Trigonal LiCrOS from first principles

LiCrOS was built from LiVOS (P3m1; itself made from LiVS2 by substitution) by replacing V by Cr.

The DFT code relaxed the cell in PBEsol, with the DFT code's soft PAW datasets, plane waves to 420 eV, Gaussian smearing of 0.1 eV. That geometry also served for the hybrid HSE06. A copy was also relaxed with the machine-learned potential PET-OMat-S.

Computing times, on virtual CPUs of a shared Intel Xeon (Granite Rapids) server
Method | k-points | One run
PBEsol | 15×15×6 | 88 s on 1 CPU
r2SCAN | 15×15×6 | 2.8 min on 1 CPU
HSE06 | 8×8×4 | 2 min on 2 CPUs
PET-OMat-S | n/a | under 1 s on 1 CPU
One run is the wall time to compute the 4-atom cell from scratch, at fixed geometry with those k-points, plus any analysis of its bands, orbitals and charges, which differs between methods.

A machine-learned potential finds that this structure, once disturbed, distorts and gains at least 67 meV per atom. The HSE06 k-mesh misses a band edge, which was reached by a step of 0.12 eV along the PBEsol bands. The formation energy's elemental references include the S8 molecule. Bulk LiCrOS was computed with parallel spins. At its relaxed geometry under PBEsol, the lower of two antiparallel starts ends about 125 meV per magnetic atom lower, so the moment, gap and stability given are not the ground state's.

data_LiCrOS
_symmetry_space_group_name_H-M 'P3m1'
_symmetry_Int_Tables_number 156
_cell_length_a 3.123
_cell_length_b 3.123
_cell_length_c 5.654
_cell_angle_alpha 90
_cell_angle_beta 90
_cell_angle_gamma 120
loop_
_atom_site_label
_atom_site_fract_x
_atom_site_fract_y
_atom_site_fract_z
Li1 0 0 0.4688
O1 0.6667 0.3333 0.219
S1 0.3333 0.6667 0.7791
Cr1 0 0 0.0331

At 0 K, PET-OMat-S finds a vibration that is very soft or unstable.

Property | Method and value
Band gap (eV) | PBEsol gives 0.48, HSE06 gives 2.43
Formation energy (eV/atom) | PBEsol gives −1.334
Spin moment per atom (μB) | PBEsol gives 0.75, HSE06 gives 0.75
Volume per atom (Å³) | PBEsol gives 11.94, PET-OMat-S gives 12.73

In PBEsol the valence edge is mainly Cr d; the conduction edge is mainly Cr d.